Relaxed structures: LaYNb2O8

One point defect at a time was put into LaYNb2O8: La-on-Nb antisite (site 2 of 2); Nb interstitial; Cu interstitial. The perfect cell has 24 atoms. Its lattice was held, and the atoms relaxed.

LaYNb2O8 (C2), relaxed in PBE (VASP):
{"group": "C2", "cell": {"a": 7.319, "b": 11.376, "c": 5.217, "beta": 132.17}, "sites": [["La", "2a", 0, 0.8718, 0], ["Nb", "2a", 0, 0.3905, 0], ["Nb", "2b", 0, 0.6104, 0.5], ["O", "4c", 0.145, 0.2901, 0.8975], ["O", "4c", 0.1648, 0.7048, 0.4204], ["O", "4c", 0.2439, 0.5369, 0.9402], ["O", "4c", 0.2484, 0.4683, 0.4305], ["Y", "2b", 0, 0.1274, 0.5]]}

A neutral La-on-Nb antisite (site 2 of 2) in LaYNb2O8 (C2), 24-atom cell, spin-polarized, relaxed in PBE (VASP):
24
Lattice="0.1535 -5.6879 3.8665 0.1535 5.6879 3.8665 -7.3192 0 -0.0075" pbc="T T T"
O -3.462 -0.377 1.573
La -5.413 1.318 1.928
Y -1.753 1.419 1.931
O 0.056 2.662 2.076
O -0.044 -0.377 2.29
O -2.253 3.316 3.497
O -5.583 -2.577 3.634
O -1.44 -5.163 3.713
O -5.44 -5.584 3.817
La -3.345 -1.442 3.829
Nb -3.784 4.459 3.801
Nb -6.888 -1.229 3.921
O -5.231 0.104 3.905
La -0.008 4.246 3.9
O -1.913 0.525 4.016
O -5.089 3.111 4.088
O -1.1 -2.372 4.232
O -0.137 2.34 5.486
O 0.216 -0.293 5.583
O -3.408 -3.026 5.653
Nb -1.599 1.21 5.798
Y -5.259 1.37 5.794
O -3.415 -0.293 6.013
O -3.062 2.34 6.11

A neutral Nb interstitial in LaYNb2O8 (C2), 24-atom cell, spin-polarized, relaxed in PBE (VASP):
25
Lattice="0.1535 -5.6879 3.8665 0.1535 5.6879 3.8665 -7.3192 0 -0.0075" pbc="T T T"
Y -1.61 1.477 1.84
O -3.864 2.247 1.811
O -3.628 -0.423 1.874
Nb -5.471 1.083 2.066
O 0.022 -0.298 2.208
O -6.841 2.328 2.276
O -5.868 -2.354 3.602
O -2.041 3.298 3.556
O -1.752 -5.313 3.805
La -3.576 -1.598 3.94
Nb 0.083 -1.148 3.944
O -1.889 0.404 3.922
Nb -3.576 1.915 3.94
La 0.083 4.173 3.944
Nb -3.576 4.582 3.94
O -5.264 0.404 3.958
O -5.401 -5.313 4.075
O -1.284 -2.354 4.278
O -5.112 3.298 4.324
O -0.311 2.328 5.604
O 0.145 -0.298 5.679
Nb -1.681 1.083 5.814
O -3.524 -0.423 6.006
Y -5.542 1.477 6.04
O -3.288 2.247 6.069

A neutral Cu interstitial in LaYNb2O8 (C2), 24-atom cell, relaxed in PBE (VASP):
25
Lattice="0.1535 -5.6879 3.8665 0.1535 5.6879 3.8665 -7.3192 0 -0.0075" pbc="T T T"
O -5.619 0.198 0.196
O -3.903 2.188 1.587
O -3.464 -0.433 1.733
Y -1.637 1.349 1.814
Nb -5.345 1.036 1.925
O -0.184 -0.531 2.169
O -6.832 2.146 2.229
O -2.06 3.29 3.359
O -5.717 -2.571 3.481
O -1.586 -5.448 3.707
O -5.336 0.182 3.686
Nb -7.09 -1.359 3.823
La -7.151 4.018 3.847
La -3.474 -1.618 3.855
Nb -3.507 4.487 3.855
O -1.944 0.417 3.998
Cu -3.391 1.818 3.959
O -1.217 -2.487 4.244
O -4.883 3.132 4.283
O -0.128 2.181 5.499
O -7.038 -0.466 5.559
Nb -1.574 1.045 5.826
Y -5.35 1.288 5.878
O -3.639 -0.436 5.991
O -3.053 2.179 6.191
